Relaxed structures: YNi4B

Hydrostatic pressure was applied to YNi4B. The atoms and the lattice relaxed at each pressure.

YNi4B (P6/mmm), at 2.5 GPa, relaxed in r2SCAN (VASP):
{"group": "P6/mmm", "cell": {"a": 4.926, "c": 6.853}, "sites": [["B", "2d", "1/3", "2/3", 0.5], ["Ni", "2c", "1/3", "2/3", 0], ["Ni", "6i", 0, 0.5, 0.2912], ["Y", "1a", 0, 0, 0], ["Y", "1b", 0, 0, 0.5]]}

YNi4B (P6/mmm), at 2.5 GPa, relaxed in PBEsol (Quantum ESPRESSO):
{"group": "P6/mmm", "cell": {"a": 4.891, "c": 6.841}, "sites": [["B", "2d", "1/3", "2/3", 0.5], ["Ni", "2c", "1/3", "2/3", 0], ["Ni", "6i", 0, 0.5, 0.2903], ["Y", "1a", 0, 0, 0], ["Y", "1b", 0, 0, 0.5]]}

YNi4B (P6/mmm), at 5 GPa, relaxed in r2SCAN (VASP):
{"group": "P6/mmm", "cell": {"a": 4.902, "c": 6.827}, "sites": [["B", "2d", "1/3", "2/3", 0.5], ["Ni", "2c", "1/3", "2/3", 0], ["Ni", "6i", 0, 0.5, 0.2906], ["Y", "1a", 0, 0, 0], ["Y", "1b", 0, 0, 0.5]]}

YNi4B (P6/mmm), at 5 GPa, relaxed in PBEsol (Quantum ESPRESSO):
{"group": "P6/mmm", "cell": {"a": 4.868, "c": 6.819}, "sites": [["B", "2d", "1/3", "2/3", 0.5], ["Ni", "2c", "1/3", "2/3", 0], ["Ni", "6i", 0, 0.5, 0.2897], ["Y", "1a", 0, 0, 0], ["Y", "1b", 0, 0, 0.5]]}

YNi4B (P6/mmm), at 7.5 GPa, relaxed in r2SCAN (VASP):
{"group": "P6/mmm", "cell": {"a": 4.88, "c": 6.803}, "sites": [["B", "2d", "1/3", "2/3", 0.5], ["Ni", "2c", "1/3", "2/3", 0], ["Ni", "6i", 0, 0.5, 0.29], ["Y", "1a", 0, 0, 0], ["Y", "1b", 0, 0, 0.5]]}

YNi4B (P6/mmm), at 7.5 GPa, relaxed in PBEsol (Quantum ESPRESSO):
{"group": "P6/mmm", "cell": {"a": 4.845, "c": 6.797}, "sites": [["B", "2d", "1/3", "2/3", 0.5], ["Ni", "2c", "1/3", "2/3", 0], ["Ni", "6i", 0, 0.5, 0.2892], ["Y", "1a", 0, 0, 0], ["Y", "1b", 0, 0, 0.5]]}

YNi4B (P6/mmm), at 10 GPa, relaxed in r2SCAN (VASP):
{"group": "P6/mmm", "cell": {"a": 4.859, "c": 6.781}, "sites": [["B", "2d", "1/3", "2/3", 0.5], ["Ni", "2c", "1/3", "2/3", 0], ["Ni", "6i", 0, 0.5, 0.2896], ["Y", "1a", 0, 0, 0], ["Y", "1b", 0, 0, 0.5]]}

YNi4B (P6/mmm), at 10 GPa, relaxed in PBEsol (Quantum ESPRESSO):
{"group": "P6/mmm", "cell": {"a": 4.824, "c": 6.776}, "sites": [["B", "2d", "1/3", "2/3", 0.5], ["Ni", "2c", "1/3", "2/3", 0], ["Ni", "6i", 0, 0.5, 0.2886], ["Y", "1a", 0, 0, 0], ["Y", "1b", 0, 0, 0.5]]}
